Relaxed structures: GaAlP2

In GaAlP2, every P atom was replaced by N, As or Sb. Each began in the structure of GaAlP2, and the atoms and the lattice relaxed within its symmetry.

GaAlP2 (R3m), relaxed in LDA (CP2K):
{"group": "R3m", "cell": {"a": 3.831, "c": 18.76}, "sites": [["Al", "3a", 0, 0, 0.9998], ["Ga", "3a", 0, 0, 0.5001], ["P", "3a", 0, 0, 0.125], ["P", "3a", 0, 0, 0.6251]]}

GaAlAs2 (R3m), held on the lattice of GaAlP2, relaxed in PBE (VASP):
{"group": "R3m", "cell": {"a": 3.894, "c": 19.072}, "sites": [["Al", "3a", 0, 0, 0.0003], ["As", "3a", 0, 0, 0.3746], ["As", "3a", 0, 0, 0.8753], ["Ga", "3a", 0, 0, 0.4998]]}
